Relaxed structures: Hf2ZrCN2

In Hf2ZrCN2, every Zr atom was replaced by Ti or Ta. Each began in the structure of Hf2ZrCN2, and the atoms and the lattice relaxed within its symmetry.

Hf2ZrCN2 (Pm), relaxed in PBEsol (VASP):
{"group": "Pm", "cell": {"a": 5.578, "b": 3.222, "c": 7.874, "beta": 90.06}, "sites": [["C", "1b", 0.3367, 0.5, 0.6616], ["C", "1b", 0.9989, 0.5, 0.0024], ["Hf", "1a", 0.4988, 0, 0.5013], ["Hf", "1b", 0.0025, 0.5, 0.5009], ["Hf", "1b", 0.3312, 0.5, 0.1651], ["Hf", "1b", 0.6666, 0.5, 0.8336], ["N", "1a", 0.1707, 0, 0.3348], ["N", "1a", 0.5008, 0, 0.0019], ["N", "1a", 0.8295, 0, 0.6625], ["N", "1b", 0.6632, 0.5, 0.3369], ["Zr", "1a", 0.1663, 0, 0.8329], ["Zr", "1a", 0.8349, 0, 0.166]]}

Hf2ZrCN2 (Pm), relaxed in SCAN (GPAW):
{"group": "Pm", "cell": {"a": 5.6, "b": 3.236, "c": 7.909, "beta": 90.11}, "sites": [["C", "1b", 0.337, 0.5, 0.6612], ["C", "1b", 0.9985, 0.5, 0.0031], ["Hf", "1a", 0.4981, 0, 0.5024], ["Hf", "1b", 0.0039, 0.5, 0.5018], ["Hf", "1b", 0.3296, 0.5, 0.1644], ["Hf", "1b", 0.6668, 0.5, 0.8336], ["N", "1a", 0.1704, 0, 0.3345], ["N", "1a", 0.5009, 0, 0.0023], ["N", "1a", 0.8298, 0, 0.662], ["N", "1b", 0.6635, 0.5, 0.3364], ["Zr", "1a", 0.1664, 0, 0.8331], ["Zr", "1a", 0.8351, 0, 0.1653]]}

Hf2TaCN2 (Pm), relaxed in SCAN (GPAW):
{"group": "Pm", "cell": {"a": 5.52, "b": 3.177, "c": 7.773, "beta": 90.25}, "sites": [["C", "1b", 0.3305, 0.5, 0.3306], ["C", "1b", 0.9992, 0.5, 0.9993], ["Hf", "1a", 0.4942, 0, 0.4957], ["Hf", "1b", 0.0002, 0.5, 0.5002], ["Hf", "1b", 0.3295, 0.5, 0.8358], ["Hf", "1b", 0.6675, 0.5, 0.1634], ["N", "1a", 0.1667, 0, 0.6672], ["N", "1a", 0.5028, 0, 0.9967], ["N", "1a", 0.8315, 0, 0.3342], ["N", "1b", 0.6675, 0.5, 0.67], ["Ta", "1a", 0.1595, 0, 0.1637], ["Ta", "1a", 0.8508, 0, 0.8432]]}

Hf2TaCN2 (Pm), held on the lattice of Hf2ZrCN2, relaxed in PBEsol (VASP):
{"group": "Pm", "cell": {"a": 5.578, "b": 3.222, "c": 7.874, "beta": 90.06}, "sites": [["C", "1b", 0.3296, 0.5, 0.6693], ["C", "1b", 0.9999, 0.5, 0.0009], ["Hf", "1a", 0.4943, 0, 0.5042], ["Hf", "1b", 0.3321, 0.5, 0.1649], ["Hf", "1b", 0.6667, 0.5, 0.8365], ["Hf", "1b", 0.9991, 0.5, 0.4991], ["N", "1a", 0.1672, 0, 0.3325], ["N", "1a", 0.5028, 0, 0.0029], ["N", "1a", 0.8314, 0, 0.666], ["N", "1b", 0.6676, 0.5, 0.3304], ["Ta", "1a", 0.1599, 0, 0.8359], ["Ta", "1a", 0.8493, 0, 0.1572]]}
